Crystal record: Hf3TeSe8 (R-3m)

Hf3TeSe8 was modelled from Sn3TeSe8 (C2/m) by replacing Sn by Hf.

Method
Our DFT code relaxed the cell in r2SCAN+rVV10, with our DFT code's soft PAW datasets, plane waves to 500 eV, Gaussian smearing of 0.1 eV. That geometry also served for the hybrid HSE06 (our DFT code). A copy was also relaxed with rVV10 (our DFT code).

Computing times, on virtual CPUs of a shared AMD EPYC server
Method | k-points | One run
r2SCAN+rVV10 (our DFT code) | 5×5×5 | 62 s on 2 CPUs
rVV10 (our DFT code) | 5×5×5 | 62 s on 1 CPU
r2SCAN+rVV10 (VASP) | 5×5×5 | not given
r2SCAN-L (VASP) | 5×5×5 | not given
HSE12 (our DFT code) | 3×3×3 | 72 s on 2 CPUs
HSE06 (our DFT code) | 5×5×5 | 2.3 min on 12 CPUs
One run is the wall time to compute the 12-atom cell from scratch, at fixed geometry with those k-points, plus any analysis of its bands, orbitals and charges, which differs between methods.

Spin-orbit coupling is left out of the properties listed below, though the crystal holds Te.

Properties
Property | Method and value
Band gap (eV) | r2SCAN+rVV10 gives 1.22, HSE06 gives 1.58, rVV10 gives 0.80
Formation energy (eV/atom) | r2SCAN+rVV10 gives −1.136, rVV10 gives −0.924
Volume per atom (Å³) | r2SCAN+rVV10 gives 26.59, rVV10 gives 27.25
Bulk modulus (GPa) | rVV10 gives 33
Harmonic-mean electron mass (m_e) | r2SCAN+rVV10 gives 0.470, HSE06 gives 0.468, rVV10 gives 0.437

In r2SCAN+rVV10 the gap is direct; the valence edge is mainly Se p; the conduction edge is mainly Hf d.

Stability
At 0 K, r2SCAN+rVV10 finds no imaginary vibration at the zone centre.

Structure
The crystal is trigonal (R-3m). Its primitive cell in POSCAR format:
Hf3TeSe8
1.0
-3.8202 0 6.6168
3.8202 0 6.6168
0 6.3112 -4.4112
Se Hf Te
8 3 1
Direct
0.2478 0.2478 0.2434
0.7522 0.7522 0.7566
0.2458 0.2458 0.7522
0.7542 0.7542 0.2478
0.7606 0.2458 0.7522
0.2394 0.7542 0.2478
0.7542 0.2394 0.2478
0.2458 0.7606 0.7522
0 0 0
0 0.5 0
0.5 0 0
0.5 0.5 0